Computed properties of WTaP2I2 (P-6m2)

WTaP2I2 was built from WMoP2Cl2 (P-6m2; itself made from MoS2 by substitution) by replacing Cl by I, then replacing Mo by Ta.

VASP relaxed the cell in rev-vdW-DF2, with PBE PAW potentials (P, I, Ta_pv, W_sv), a 500 eV cutoff, Gaussian smearing of 0.1 eV.

Computing times, on virtual CPUs of a shared server
Method | k-points | One run
rev-vdW-DF2 (VASP) | 14×14×3 | 3.9 min on 6 CPUs
r2SCAN (VASP) | 14×14×3 | 3.1 min on 4 CPUs
One run is the wall time to compute the 6-atom cell from scratch, at fixed geometry with those k-points, plus any analysis of its bands, orbitals and charges, which differs between methods.

A machine-learned potential finds that this structure, once disturbed, distorts and gains at least 312 meV per atom. The density of states is a broadened average over interpolated bands, and can be 20% or more from the value at the Fermi level itself. The formation energy's elemental references include the I2 molecule and orthorhombic P.

The crystal is hexagonal (P-6m2). Its primitive cell in extended XYZ format, in Å:
6
Lattice="3.4277 0 0 -1.7138 2.9684 0 0 0 12.5523" pbc="T T T"
P 1.714 0.989 4.733
P 1.714 0.989 7.819
I 0 1.979 2.015
I 0 1.979 10.537
Ta 0 1.979 6.276
W 1.714 0.989 0

Formation energy (eV/atom): rev-vdW-DF2 gives 0.159
Volume per atom (Å³): rev-vdW-DF2 gives 21.29
Density of states at E_F (states/eV per atom): rev-vdW-DF2 gives 0.83

It has no band gap in rev-vdW-DF2.

In rev-vdW-DF2 it is unstable against its elements.